Relaxed structures: Co2Pt

One point defect at a time was put into Co2Pt: Co vacancy (site 2 of 2); Pt vacancy; Co-on-Pt antisite. The perfect cell has 24 atoms. Its lattice was held, and the atoms relaxed.

Co2Pt (Pnma), spin-polarized, relaxed in r2SCAN:
{"group": "Pnma", "cell": {"a": 5.19, "b": 3.745, "c": 7.741}, "sites": [["Co", "4c", 0.1097, 0.25, 0.2416], ["Co", "4c", 0.1202, 0.25, 0.9195], ["Pt", "4c", 0.1335, 0.25, 0.5884]]}

A neutral Co vacancy (site 2 of 2) in Co2Pt (Pnma), 24-atom cell, spin-polarized, relaxed in r2SCAN:
23
Lattice="-5.1895 3.7446 0 5.1895 3.7446 0 0 -3.7446 -7.741" pbc="T T T"
Co 0.61 -2.808 -7.11
Co 0.585 0.936 -7.14
Pt 3.267 0.936 -7.058
Pt -1.917 0.936 -6.971
Co -0.52 -0.969 -5.885
Co -0.52 2.842 -5.885
Co 2.046 -0.935 -5.728
Co 2.046 2.807 -5.728
Pt 0.703 0.936 -4.585
Co 3.273 0.936 -4.482
Pt 0.824 4.681 -4.518
Pt -0.727 -0.901 -3.238
Co 1.946 2.747 -3.216
Pt -0.727 2.773 -3.238
Co -3.244 2.87 -3.216
Co -2.023 0.936 -2.021
Co 0.589 0.936 -1.914
Co -2.018 4.681 -1.939
Co 0.529 4.681 -1.913
Pt -3.313 2.804 -0.67
Pt 1.877 2.813 -0.67
Co -0.658 2.816 -0.636
Co -0.658 6.546 -0.636

A neutral Co vacancy (site 2 of 2) in Co2Pt (Pnma), 24-atom cell, spin-polarized, relaxed in PBEsol:
23
Lattice="-5.1462 3.6803 0 5.1462 3.6803 0 0 -3.6803 -7.7007" pbc="T T T"
Co 0.628 -2.76 -7.054
Co 0.622 0.92 -7.06
Pt 3.266 0.92 -7.04
Pt -1.887 0.92 -6.922
Co -0.554 -0.952 -5.837
Co -0.554 2.792 -5.837
Co 1.973 -0.903 -5.736
Co 1.973 2.743 -5.736
Pt 0.665 0.92 -4.544
Co 3.202 0.92 -4.479
Pt 0.792 4.6 -4.51
Pt -0.718 -0.907 -3.197
Pt -0.718 2.747 -3.197
Co 1.932 2.716 -3.216
Co -3.214 2.804 -3.216
Co -1.983 0.92 -1.983
Co 0.591 0.92 -1.914
Co -1.972 4.6 -1.925
Co 0.573 4.6 -1.911
Pt -3.27 2.765 -0.684
Pt 1.876 2.755 -0.684
Co -0.634 2.774 -0.628
Co -0.634 6.427 -0.628

A neutral Pt vacancy in Co2Pt (Pnma), 24-atom cell, spin-polarized, relaxed in r2SCAN:
23
Lattice="-5.1895 3.7446 0 5.1895 3.7446 0 0 -3.7446 -7.741" pbc="T T T"
Co 0.638 -2.808 -7.099
Co 0.548 0.936 -7.123
Pt 3.285 0.936 -7.081
Co -0.64 -0.875 -5.881
Co -0.64 2.747 -5.881
Co 2.037 -0.97 -5.792
Co 2.037 2.842 -5.792
Co -1.944 0.936 -4.606
Pt 0.701 0.936 -4.569
Pt 0.703 4.681 -4.567
Co 3.229 0.936 -4.495
Pt -0.694 -0.938 -3.18
Co -3.235 2.797 -3.243
Pt -0.694 2.81 -3.18
Co 1.955 2.819 -3.243
Co -2.022 0.936 -2.012
Co -1.964 4.681 -1.937
Co 0.552 0.936 -1.841
Co 0.622 4.681 -1.848
Pt 1.949 2.732 -0.636
Pt -3.241 2.885 -0.636
Co -0.641 2.87 -0.601
Co -0.641 6.492 -0.601

A neutral Pt vacancy in Co2Pt (Pnma), 24-atom cell, spin-polarized, relaxed in PBEsol:
23
Lattice="-5.1462 3.6803 0 5.1462 3.6803 0 0 -3.6803 -7.7007" pbc="T T T"
Co 0.619 -2.76 -7.073
Co 0.509 0.92 -7.092
Pt 3.247 0.92 -7.01
Co 2.021 -0.97 -5.759
Co -0.642 -0.869 -5.848
Co -0.642 2.709 -5.848
Co 2.021 2.81 -5.759
Co -1.931 0.92 -4.58
Pt 0.705 0.92 -4.578
Pt 0.689 4.6 -4.56
Co 3.201 0.92 -4.446
Pt -0.674 -0.911 -3.154
Co -3.186 2.755 -3.225
Pt -0.674 2.751 -3.154
Co 1.96 2.766 -3.225
Co -1.996 0.92 -1.99
Co -1.966 4.6 -1.958
Co 0.596 0.92 -1.852
Co 0.616 4.6 -1.836
Pt 1.92 2.703 -0.641
Pt -3.226 2.817 -0.641
Co -0.642 2.809 -0.583
Co -0.642 6.392 -0.583

A neutral Co-on-Pt antisite in Co2Pt (Pnma), 24-atom cell, spin-polarized, relaxed in r2SCAN:
24
Lattice="-5.1895 3.7446 0 5.1895 3.7446 0 0 -3.7446 -7.741" pbc="T T T"
Co 0.663 -2.808 -7.098
Co -1.893 0.936 -7.095
Co 0.552 0.936 -7.142
Pt 3.302 0.936 -7.053
Co -0.633 -0.886 -5.875
Co -0.633 2.758 -5.875
Co 2.054 -0.978 -5.764
Co 2.054 2.851 -5.764
Co -1.948 0.936 -4.595
Pt 0.711 0.936 -4.591
Pt 0.691 4.681 -4.558
Co 3.228 0.936 -4.482
Pt -0.695 -0.921 -3.185
Co -3.231 2.803 -3.23
Pt -0.695 2.793 -3.185
Co 1.958 2.814 -3.23
Co -2.039 0.936 -1.996
Co 0.584 0.936 -1.876
Co -1.973 4.681 -1.941
Co 0.595 4.681 -1.875
Pt -3.271 2.846 -0.643
Pt 1.918 2.771 -0.643
Co -0.65 2.886 -0.599
Co -0.65 6.475 -0.599

A neutral Co-on-Pt antisite in Co2Pt (Pnma), 24-atom cell, spin-polarized, relaxed in PBEsol:
24
Lattice="-5.1462 3.6803 0 5.1462 3.6803 0 0 -3.6803 -7.7007" pbc="T T T"
Co 0.651 -2.76 -7.065
Co 0.549 0.92 -7.098
Co -1.885 0.92 -7.037
Pt 3.27 0.92 -7.011
Co -0.64 -0.875 -5.835
Co -0.64 2.715 -5.835
Co 2.009 -0.962 -5.75
Co 2.009 2.802 -5.75
Co -1.938 0.92 -4.556
Pt 0.7 0.92 -4.565
Co 3.195 0.92 -4.462
Pt 0.686 4.6 -4.542
Pt -0.688 -0.91 -3.159
Co -3.197 2.761 -3.222
Pt -0.688 2.75 -3.159
Co 1.949 2.76 -3.222
Co -1.996 0.92 -1.972
Co 0.605 0.92 -1.882
Co -1.943 4.6 -1.921
Co 0.606 4.6 -1.868
Pt 1.903 2.725 -0.654
Pt -3.243 2.796 -0.654
Co -0.637 2.818 -0.596
Co -0.637 6.383 -0.596
